Relaxed structures: InP

The amount of Ag in InP was varied, by putting it in place of one In atom in cells of 54, 32 and 16 atoms. In each cell the atoms and the lattice relaxed.

InP (Fm-3m), relaxed in HSE03:
{"group": "Fm-3m", "cell": {"a": 5.489}, "sites": [["In", "4a", 0, 0, 0], ["P", "4b", 0, 0, 0.5]]}

Ag substituting for In in InP (Fm-3m), 3.7% Ag, relaxed in r2SCAN:
{"group": "Fm-3m", "cell": {"a": 16.451}, "sites": [["Ag", "4a", 0, 0, 0], ["In", "24e", 0, 0, 0.332], ["In", "32f", 0.1666, 0.1666, 0.3334], ["In", "48h", 0, 0.1663, 0.1663], ["P", "4b", 0, 0, 0.5], ["P", "24e", 0, 0, 0.1641], ["P", "32f", 0.1669, 0.1669, 0.1669], ["P", "48i", 0, 0.1669, 0.3331]]}

Ag substituting for In in InP (Fm-3m), 3.7% Ag, relaxed in PBEsol:
{"group": "Fm-3m", "cell": {"a": 16.337}, "sites": [["Ag", "4a", 0, 0, 0], ["In", "24e", 0, 0, 0.3317], ["In", "32f", 0.1666, 0.1666, 0.3334], ["In", "48h", 0, 0.1664, 0.1664], ["P", "4b", 0, 0, 0.5], ["P", "24e", 0, 0, 0.1618], ["P", "32f", 0.167, 0.167, 0.167], ["P", "48i", 0, 0.1669, 0.3331]]}

Ag substituting for In in InP (Fm-3m), 3.7% Ag, relaxed in HSE06:
{"group": "Fm-3m", "cell": {"a": 16.405}, "sites": [["Ag", "4a", 0, 0, 0], ["In", "24e", 0, 0, 0.332], ["In", "32f", 0.1667, 0.1667, 0.3333], ["In", "48h", 0, 0.1663, 0.1663], ["P", "4b", 0, 0, 0.5], ["P", "24e", 0, 0, 0.1646], ["P", "32f", 0.1669, 0.1669, 0.1669], ["P", "48i", 0, 0.1669, 0.3331]]}

Ag substituting for In in InP (Fm-3m), 3.7% Ag, relaxed in HSE03:
{"group": "Fm-3m", "cell": {"a": 16.429}, "sites": [["Ag", "4a", 0, 0, 0], ["In", "24e", 0, 0, 0.3319], ["In", "32f", 0.1666, 0.1666, 0.3334], ["In", "48h", 0, 0.1663, 0.1663], ["P", "4b", 0, 0, 0.5], ["P", "24e", 0, 0, 0.1646], ["P", "32f", 0.1669, 0.1669, 0.1669], ["P", "48i", 0, 0.167, 0.333]]}

Ag substituting for In in InP (Fm-3m), 6.25% Ag, relaxed in r2SCAN:
{"group": "I4/mmm", "cell": {"a": 10.951, "c": 11.024}, "sites": [["Ag", "2a", 0, 0, 0], ["In", "2b", 0, 0, 0.5], ["In", "4c", 0, 0.5, 0], ["In", "8h", 0.2496, 0.2496, 0], ["In", "16n", 0, 0.2487, 0.2481], ["P", "4d", 0, 0.5, 0.25], ["P", "4e", 0, 0, 0.2703], ["P", "8f", 0.25, 0.25, 0.25], ["P", "8i", 0, 0.2322, 0], ["P", "8j", 0, 0.2611, 0.5]]}

Ag substituting for In in InP (Fm-3m), 6.25% Ag, relaxed in PBEsol:
{"group": "I4/mmm", "cell": {"a": 10.873, "c": 10.921}, "sites": [["Ag", "2a", 0, 0, 0], ["In", "2b", 0, 0, 0.5], ["In", "4c", 0, 0.5, 0], ["In", "8h", 0.25, 0.25, 0], ["In", "16n", 0, 0.249, 0.248], ["P", "4d", 0, 0.5, 0.25], ["P", "4e", 0, 0, 0.2653], ["P", "8f", 0.25, 0.25, 0.25], ["P", "8i", 0, 0.2321, 0], ["P", "8j", 0, 0.2589, 0.5]]}

Ag substituting for In in InP (Fm-3m), 6.25% Ag, relaxed in HSE06:
{"group": "I4/mmm", "cell": {"a": 10.924, "c": 11.011}, "sites": [["Ag", "2a", 0, 0, 0], ["In", "2b", 0, 0, 0.5], ["In", "4c", 0, 0.5, 0], ["In", "8h", 0.2497, 0.2497, 0], ["In", "16n", 0, 0.2487, 0.2477], ["P", "4d", 0, 0.5, 0.25], ["P", "4e", 0, 0, 0.2737], ["P", "8f", 0.25, 0.25, 0.25], ["P", "8i", 0, 0.2289, 0], ["P", "8j", 0, 0.2635, 0.5]]}

Ag substituting for In in InP (Fm-3m), 6.25% Ag, relaxed in HSE03:
{"group": "I4/mmm", "cell": {"a": 10.939, "c": 11.022}, "sites": [["Ag", "2a", 0, 0, 0], ["In", "2b", 0, 0, 0.5], ["In", "4c", 0, 0.5, 0], ["In", "8h", 0.2498, 0.2498, 0], ["In", "16n", 0, 0.2487, 0.2478], ["P", "4d", 0, 0.5, 0.25], ["P", "4e", 0, 0, 0.273], ["P", "8f", 0.25, 0.25, 0.25], ["P", "8i", 0, 0.2298, 0], ["P", "8j", 0, 0.263, 0.5]]}

Ag substituting for In in InP (Fm-3m), 12.5% Ag, relaxed in r2SCAN:
{"group": "I4/mmm", "cell": {"a": 7.706, "c": 11.091}, "sites": [["Ag", "2a", 0, 0, 0], ["In", "2b", 0, 0, 0.5], ["In", "4c", 0, 0.5, 0], ["In", "8f", 0.25, 0.25, 0.25], ["P", "4d", 0, 0.5, 0.25], ["P", "4e", 0, 0, 0.2745], ["P", "8h", 0.2298, 0.2298, 0]]}

Ag substituting for In in InP (Fm-3m), 12.5% Ag, relaxed in PBEsol:
{"group": "I4/mmm", "cell": {"a": 7.662, "c": 10.949}, "sites": [["Ag", "2a", 0, 0, 0], ["In", "2b", 0, 0, 0.5], ["In", "4c", 0, 0.5, 0], ["In", "8f", 0.25, 0.25, 0.25], ["P", "4d", 0, 0.5, 0.25], ["P", "4e", 0, 0, 0.2693], ["P", "8h", 0.2298, 0.2298, 0]]}

Ag substituting for In in InP (Fm-3m), 12.5% Ag, relaxed in HSE06:
{"group": "I4/mmm", "cell": {"a": 7.687, "c": 11.073}, "sites": [["Ag", "2a", 0, 0, 0], ["In", "2b", 0, 0, 0.5], ["In", "4c", 0, 0.5, 0], ["In", "8f", 0.25, 0.25, 0.25], ["P", "4d", 0, 0.5, 0.25], ["P", "4e", 0, 0, 0.2766], ["P", "8h", 0.2276, 0.2276, 0]]}

Ag substituting for In in InP (Fm-3m), 12.5% Ag, relaxed in HSE03:
{"group": "I4/mmm", "cell": {"a": 7.697, "c": 11.09}, "sites": [["Ag", "2a", 0, 0, 0], ["In", "2b", 0, 0, 0.5], ["In", "4c", 0, 0.5, 0], ["In", "8f", 0.25, 0.25, 0.25], ["P", "4d", 0, 0.5, 0.25], ["P", "4e", 0, 0, 0.2761], ["P", "8h", 0.2282, 0.2282, 0]]}
